Relaxed structures: In4SSe3Te2

In In4SSe3Te2, every In atom was replaced by Sc or Ga. Each began in the structure of In4SSe3Te2, and the atoms and the lattice relaxed within its symmetry.

Sc4SSe3Te2 (R3m), relaxed in rVV10:
{"group": "R3m", "cell": {"a": 3.965, "c": 57.543}, "sites": [["S", "3a", 0, 0, 0.6127], ["Sc", "3a", 0, 0, 0.1953], ["Sc", "3a", 0, 0, 0.2978], ["Sc", "3a", 0, 0, 0.7017], ["Sc", "3a", 0, 0, 0.8008], ["Se", "3a", 0, 0, 0.1113], ["Se", "3a", 0, 0, 0.3909], ["Se", "3a", 0, 0, 0.4985], ["Te", "3a", 0, 0, 0.891], ["Te", "3a", 0, 0, 0.9999]]}

Sc4SSe3Te2 (R3m), relaxed in HSE06+D3(BJ):
{"group": "R3m", "cell": {"a": 3.868, "c": 55.735}, "sites": [["S", "3a", 0, 0, 0.6117], ["Sc", "3a", 0, 0, 0.1956], ["Sc", "3a", 0, 0, 0.2977], ["Sc", "3a", 0, 0, 0.7018], ["Sc", "3a", 0, 0, 0.8008], ["Se", "3a", 0, 0, 0.1106], ["Se", "3a", 0, 0, 0.3916], ["Se", "3a", 0, 0, 0.4985], ["Te", "3a", 0, 0, 0.8918], ["Te", "3a", 0, 0, 0.9998]]}

Ga4SSe3Te2 (R3m), unstable to distortion according to a learned potential, relaxed in rVV10:
{"group": "R3m", "cell": {"a": 3.822, "c": 57.425}, "sites": [["Ga", "3a", 0, 0, 0.2007], ["Ga", "3a", 0, 0, 0.2962], ["Ga", "3a", 0, 0, 0.7026], ["Ga", "3a", 0, 0, 0.8058], ["S", "3a", 0, 0, 0.3883], ["Se", "3a", 0, 0, 0.501], ["Se", "3a", 0, 0, 0.6076], ["Se", "3a", 0, 0, 0.8891], ["Te", "3a", 0, 0, 0.1094], ["Te", "3a", 0, 0, 0.9993]]}

Ga4SSe3Te2 (R3m), unstable to distortion according to a learned potential, relaxed in HSE06+D3(BJ):
{"group": "R3m", "cell": {"a": 3.699, "c": 55.231}, "sites": [["Ga", "3a", 0, 0, 0.1951], ["Ga", "3a", 0, 0, 0.2977], ["Ga", "3a", 0, 0, 0.703], ["Ga", "3a", 0, 0, 0.7999], ["S", "3a", 0, 0, 0.6118], ["Se", "3a", 0, 0, 0.1112], ["Se", "3a", 0, 0, 0.3917], ["Se", "3a", 0, 0, 0.4988], ["Te", "3a", 0, 0, 0.0004], ["Te", "3a", 0, 0, 0.8905]]}

Sc4SSe3Te2 (R3m), held on the lattice of In4SSe3Te2, relaxed in r2SCAN+D3(BJ):
{"group": "R3m", "cell": {"a": 4.014, "c": 57.457}, "sites": [["S", "3a", 0, 0, 0.3856], ["Sc", "3a", 0, 0, 0.1987], ["Sc", "3a", 0, 0, 0.299], ["Sc", "3a", 0, 0, 0.7014], ["Sc", "3a", 0, 0, 0.8052], ["Se", "3a", 0, 0, 0.5015], ["Se", "3a", 0, 0, 0.6109], ["Se", "3a", 0, 0, 0.887], ["Te", "3a", 0, 0, 0], ["Te", "3a", 0, 0, 0.1106]]}

Sc4SSe3Te2 (R3m), held on the lattice of In4SSe3Te2, relaxed in rVV10:
{"group": "R3m", "cell": {"a": 4.105, "c": 57.099}, "sites": [["S", "3a", 0, 0, 0.3859], ["Sc", "3a", 0, 0, 0.1991], ["Sc", "3a", 0, 0, 0.2985], ["Sc", "3a", 0, 0, 0.7022], ["Sc", "3a", 0, 0, 0.8048], ["Se", "3a", 0, 0, 0.5015], ["Se", "3a", 0, 0, 0.6105], ["Se", "3a", 0, 0, 0.8874], ["Te", "3a", 0, 0, 0.0001], ["Te", "3a", 0, 0, 0.11]]}

Sc4SSe3Te2 (R3m), held on the lattice of In4SSe3Te2, relaxed in HSE06+D3(BJ):
{"group": "R3m", "cell": {"a": 3.973, "c": 55.478}, "sites": [["S", "3a", 0, 0, 0.6129], ["Sc", "3a", 0, 0, 0.1955], ["Sc", "3a", 0, 0, 0.2977], ["Sc", "3a", 0, 0, 0.7016], ["Sc", "3a", 0, 0, 0.8008], ["Se", "3a", 0, 0, 0.1116], ["Se", "3a", 0, 0, 0.3905], ["Se", "3a", 0, 0, 0.4986], ["Te", "3a", 0, 0, 0.891], ["Te", "3a", 0, 0, 0.9998]]}
